Magnetic moments of TlFeSi2O6 (C222)

The starting structure is that of LiAlSi2O6 (C222), with Al replaced by Fe, and Li replaced by Tl.

VASP relaxed the atoms and the lattice in PBE+U, with PBE PAW potentials (O, Si, Fe_pv, Tl_d), a 520 eV cutoff, Gaussian smearing of 0.05 eV, U = 5.3 eV on Fe d and 5×5×2 k-points along the computed cell's own vectors. r2SCAN was run once at that geometry, with no U, from the same starting spins. The spins are collinear and spin–orbit coupling is left out, so no moment has an orbital part. An atom's moment is the part within a sphere round it, so the atoms' moments needn't add up to the cell's. In a test, such moments on V to Ni lay typically 0.2 to 0.4 μB from measured ordered moments. In a test, a search of spin orders like the one below ended with antiparallel spins for three in four known antiferromagnets, and with parallel ones for seven in eight ferromagnets.

Computing times, on virtual CPUs of a shared Intel Xeon server
Method | k-points | Work | Runs | Total CPU time
PBE+U (VASP) | 5×5×2 | 1 cell of 20 atoms, relaxed | 9 | 1.7 h
r2SCAN (VASP) | 5×5×2 | 1 cell of 20 atoms, fixed geometry | 1 | 44 min
A total includes any relaxation, mostly from another method's geometry, and further runs for band edges, spin states, other properties or references, whose cells and meshes can differ.

A machine-learned potential finds that the relaxed structure, once disturbed, distorts and gains about 99 meV per atom or more. The PBE+U formation energy is against the pure elements, each relaxed by the same method but with no U on Fe. It includes the fitted corrections of Wang et al. (2021) that the Materials Project uses: −0.687 eV for each O and −2.256 eV for each Fe. In a test on known compounds, such values lay typically 0.05 eV per atom from measured enthalpies, and over 0.18 in one case of ten. It doesn't show whether the crystal is stable against other compounds.

The crystal is orthorhombic (C222). Its 20-atom cell in POSCAR format:
TlFeSi2O6
1.0
-5.6242 0 0
-2.8121 4.9403 0
0 0 -11.4797
O Si Fe Tl
12 4 2 2
Direct
0.2035 0.593 0
0.5375 0.2426 0.6477
0.2199 0.2426 0.8523
0.7965 0.407 0
0.4625 0.7574 0.6477
0.7801 0.7574 0.8523
0.2035 0.593 0.5
0.5375 0.2426 0.1477
0.2199 0.2426 0.3523
0.7965 0.407 0.5
0.4625 0.7574 0.1477
0.7801 0.7574 0.3523
0 0.5 0.9295
0.5 0.5 0.5705
0 0.5 0.4295
0.5 0.5 0.0705
0.5 0 0.75
0.5 0 0.25
0 0 0.75
0 0 0.25

Spin moments in μB, in the same order of atoms:
PBE+U: 0.00 0.12 0.12 0.00 0.12 0.12 0.00 −0.12 −0.12 0.00 −0.12 −0.12 0.02 0.02 −0.02 −0.02 4.25 −4.25 0.00 0.00
r2SCAN: 0.00 0.16 0.16 0.00 0.16 0.16 0.00 −0.16 −0.16 0.00 −0.16 −0.16 0.02 0.02 −0.02 −0.02 4.06 −4.06 0.00 0.00

Property | Method and value
Net spin moment of the 20-atom cell | PBE+U gives 0.00 μB, r2SCAN gives 0.00 μB
Formation energy | PBE+U gives −2.329 eV/atom
Volume | PBE+U gives 15.95 Å³ per atom

In PBE+U the state given has antiparallel spins that cancel, and a gap at the computed k-points. Its spins started with sizes of 5 μB on Fe. The cell was doubled to hold this order. The crystal was first relaxed from a start with parallel spins, and two other patterns of signs were then tried at that geometry. The lower lay 1 meV per atom of Fe below the first state, so it was relaxed in its turn and is the one given. The first had parallel spins, with a net moment of 10.00 μB for this cell. So small a difference leaves the true order open. The relaxation kept the symmetry of the atoms and their starting spins. Any distortions of under 0.02 Å were then averaged out.